Trigonal CdRhCl6 from first principles

This crystal was built from CdRhF6 (R-3) by replacing F by Cl.

How was it computed?
We optimised the atoms and lattice with plane-wave r2SCAN in VASP, keeping the symmetry. For comparison we relaxed it with PBEsol (Quantum ESPRESSO) and the machine-learned potential SevenNet-0.

Computing times, on virtual CPUs of a shared Intel Xeon server
Method | k-points | One run
r2SCAN (VASP) | 7×7×7 | not given
PBEsol (Quantum ESPRESSO) | 7×7×7 | 2.1 min on 8 CPUs
MS0 (VASP) | 7×7×7 | not given
SevenNet-0 | n/a | under 1 s on 1 CPU
PBEsol+DMFT (w2dynamics) | 6×6×6 | not given
One run is the wall time to compute the 8-atom cell from scratch, at fixed geometry with those k-points, plus any analysis of its bands, orbitals and charges, which differs between methods. DMFT's k-points and times are for primitive cells, which can have fewer atoms, and one run covers its bands and all the iterations of its loop.

The density of states is a broadened average over interpolated bands, and can be 20% or more from the value at the Fermi level itself.

Where are the atoms?
The crystal is trigonal (R-3). Its primitive cell in POSCAR format:
CdRhCl6
1.0
3.0646 1.7693 5.5415
-3.0646 1.7693 5.5415
0 -3.5387 5.5415
Cl Rh Cd
6 1 1
Direct
0.9032 0.2783 0.5556
0.0968 0.7217 0.4444
0.2783 0.5556 0.9032
0.7217 0.4444 0.0968
0.5556 0.9032 0.2783
0.4444 0.0968 0.7217
0.5 0.5 0.5
0 0 0

What does the calculation predict?
Property | r2SCAN | PBEsol | SevenNet-0
Formation energy (eV/atom) | −0.842 | −0.713 | −0.748
Volume per atom (Å³) | 22.54 | 21.73 | 24.15
Bulk modulus (GPa) | n/a | n/a | 23
Density of states at E_F (states/eV per atom) | 0.77 | 0.72 | n/a

It has no band gap in r2SCAN, and the states at the Fermi level are mainly Cl p and Rh d. The hybrid HSE06 in the program VASP has no result, as it failed a test of convergence. Dynamical mean-field theory (PBEsol+DMFT in w2dynamics; U = 4.5 eV and J = 0.67 eV on Rh d; a static U of 4 eV on Cl p) describes the paramagnet at 600 K. Such results depend on U and J, and some true Mott insulators stay metals. The paramagnet is a Fermi liquid. It has a mass enhancement of 1.3 and no large unscreened d moment.

What is known of its stability?
At 0 K, SevenNet-0 finds no imaginary vibration in a supercell of 64 atoms.